Relaxed structures: TlSbP2S6

In TlSbP2S6, one Tl atom in 4 was replaced by Al, Cd or In. All runs used one cell of 40 atoms, in which the atoms and the lattice relaxed.

TlSbP2S6 (P21), relaxed in HSE06:
{"group": "P2_1", "cell": {"a": 6.7, "b": 8.044, "c": 9.822, "beta": 92.08}, "sites": [["P", "2a", 0.1964, 0.8021, 0.3318], ["P", "2a", 0.2998, 0.007, 0.198], ["S", "2a", 0.0661, 0.2223, 0.7425], ["S", "2a", 0.0954, 0.1858, 0.2296], ["S", "2a", 0.1856, 0.9145, 0.5217], ["S", "2a", 0.3312, 0.9223, 0.0128], ["S", "2a", 0.4038, 0.6149, 0.3325], ["S", "2a", 0.4446, 0.5795, 0.6949], ["Sb", "2a", 0.3255, 0.2015, 0.4783], ["Tl", "2a", 0.1811, 0.508, 0.0175]]}

Cd substituting for Tl in TlSbP2S6 (P21), 1 in 4, spin-polarized, relaxed in HSE06:
40
Lattice="-6.6482 7.977 -0.2671 -6.9707 -8.2531 0.1222 6.5831 -0.1155 9.7388" pbc="T T T"
S -4.531 3.277 -0.067
S -2.171 -0.523 -0.003
S -4.311 -4.857 0.08
Tl -8.362 -4.202 0.157
P -4.757 3.944 1.761
P -4.677 -4.247 1.945
S -6.11 5.478 1.987
S 0.073 1.389 2.052
S -6.11 -2.874 2.176
S -7.299 1.558 2.215
S -3.186 4.49 2.913
S -3.056 -3.699 3.05
P -5.655 2.329 3.014
S -10.618 0.513 3.12
S -4.165 0.91 3.086
P -5.388 -5.983 3.168
Sb -5.308 5.611 4.372
S -7.867 -0.939 4.606
Sb -4.772 -2.777 4.803
S -1.192 -1.411 4.786
Sb -2.661 1.775 4.903
S -5.957 3.227 4.858
S -5.85 -5.107 4.973
Sb -2.267 -6.657 5.071
S -4.049 0.242 6.305
P -1.203 6.379 6.334
S -2.652 5.026 6.374
S -3.08 -3.517 6.656
P -1.628 -2.048 6.66
S 3.231 0.819 6.897
S -6.398 -2.533 7.157
P -2.574 -0.256 7.65
S -0.027 -2.636 7.681
S -1.164 1.147 7.664
S -0.667 -6.766 7.96
P 4.839 0.075 7.96
Tl -1.34 4.088 9.123
S -3.436 -0.883 9.366
Cd -5.524 0.608 9.46
Tl 1.125 -0.165 9.641

Cd substituting for Tl in TlSbP2S6 (P21), 1 in 4, spin-polarized, relaxed in PBEsol:
40
Lattice="-6.402 7.5708 -0.1468 -6.5217 -7.6768 -0.0203 6.2638 -0.0322 9.5633" pbc="T T T"
Tl -7.768 -3.776 0.008
S -2.178 -0.61 0.064
P -4.449 3.834 1.749
P -4.453 -3.827 1.833
S -0.249 1.277 1.987
S -5.734 5.403 1.977
S -5.827 -2.378 2.093
S -7.052 1.52 2.182
S -2.818 4.312 2.9
P -5.258 -5.549 3.014
S -2.806 -3.352 2.956
S -10.189 0.577 3.018
S -3.863 0.767 2.978
P -5.33 2.201 2.989
S -7.456 -0.771 4.481
Sb -4.809 5.519 4.486
S -1.027 -1.014 4.572
Sb -4.567 -2.306 4.713
Sb -2.08 -5.976 4.793
S -5.725 -4.689 4.823
Sb -2.363 1.88 4.767
S -5.631 3.086 4.841
S -3.894 0.395 6.208
P -1.28 6.002 6.345
P -1.391 -1.764 6.418
S -2.726 4.59 6.36
S -2.821 -3.263 6.467
S 2.83 0.777 6.744
S -6.036 -2.337 7.087
S 0.319 -2.325 7.325
S -1.002 1.402 7.447
P -2.377 -0.058 7.517
S -0.6 -6.182 7.663
P 4.442 0.093 7.827
S -3.147 -0.707 9.28
Cd -5.317 0.647 9.344
Tl -1.265 3.871 9.338
S 2.113 -4.463 9.506
Tl 1.069 -0.002 9.484
S 2.033 3.089 9.479

Cd substituting for Tl in TlSbP2S6 (P21), 1 in 4, spin-polarized, relaxed in r2SCAN:
40
Lattice="-6.626 7.8381 -0.2208 -6.8007 -7.9898 0.0214 6.53 -0.0843 9.6955" pbc="T T T"
Tl -5.362 -0.068 -0.078
Tl -8.146 -4.035 0.056
S -2.172 -0.563 0.055
P -4.657 3.94 1.702
P -4.608 -4.03 1.853
S -5.981 5.507 1.92
S -0.054 1.343 2.042
S -6.038 -2.648 2.105
S -7.241 1.577 2.14
S -3.059 4.467 2.842
S -2.968 -3.496 2.942
S -10.539 0.58 3.038
S -4.103 0.894 3.043
P -5.589 2.33 2.959
P -5.345 -5.776 3.071
Sb -5.201 5.641 4.354
S -7.756 -0.855 4.545
S -1.09 -1.21 4.693
Sb -4.686 -2.571 4.765
Sb -2.599 1.904 4.788
S -5.9 3.234 4.801
Sb -2.198 -6.423 4.941
S -5.792 -4.915 4.893
S -3.946 0.423 6.336
S -2.708 4.853 6.437
P -1.26 6.212 6.387
S -2.952 -3.368 6.567
P -1.502 -1.887 6.566
S 3.12 0.782 6.899
S -6.267 -2.407 7.119
S 0.135 -2.493 7.531
P -2.428 -0.109 7.626
S -0.987 1.258 7.651
S -0.577 -6.526 7.835
P 4.747 0.061 7.961
S -3.274 -0.775 9.345
Tl -1.322 3.964 9.269
Cd -5.431 0.635 9.388
S 2.074 3.155 9.576
S 2.244 -4.735 9.674

In substituting for Tl in TlSbP2S6 (P21), 1 in 4, relaxed in r2SCAN:
40
Lattice="-6.6572 7.8911 -0.0368 -6.665 -7.8979 -0.0301 6.3803 -0.0012 9.6971" pbc="T T T"
S -4.453 -4.567 0.018
S -4.453 3.337 0.014
Tl -5.422 0.032 0.077
In -12.117 0.082 0.059
P -4.712 -3.878 1.838
P -4.712 4.03 1.831
S -6.105 -2.447 2.165
S -6.089 5.478 2.154
S -7.186 1.716 2.388
S -0.5 1.681 2.404
S -3.032 -3.298 2.895
S -3.028 4.596 2.892
S -4.032 -7.035 3.138
P -5.45 -5.549 3.138
S -4.055 0.868 3.15
P -5.458 2.365 3.141
Sb -4.661 -2.334 4.634
S -7.959 -0.703 4.581
S -1.315 -0.699 4.624
Sb -4.649 5.581 4.619
Sb -2.279 -6.268 4.997
S -5.647 -4.657 5.007
Sb -2.301 1.62 5.019
S -5.642 3.267 5.008
S -2.902 -3.094 6.489
P -1.497 -1.595 6.495
S -2.896 4.819 6.482
P -1.476 6.301 6.482
S -3.923 0.654 6.744
S 2.767 0.667 6.777
S -6.413 -2.244 7.203
S 0.234 -2.239 7.243
S -0.813 -6.396 7.466
S -0.857 1.511 7.472
P -2.242 0.073 7.804
P 4.449 0.081 7.824
Tl -1.522 -3.918 9.549
S -2.515 -0.608 9.622
Tl -1.514 3.994 9.55
S 4.194 -0.598 9.65
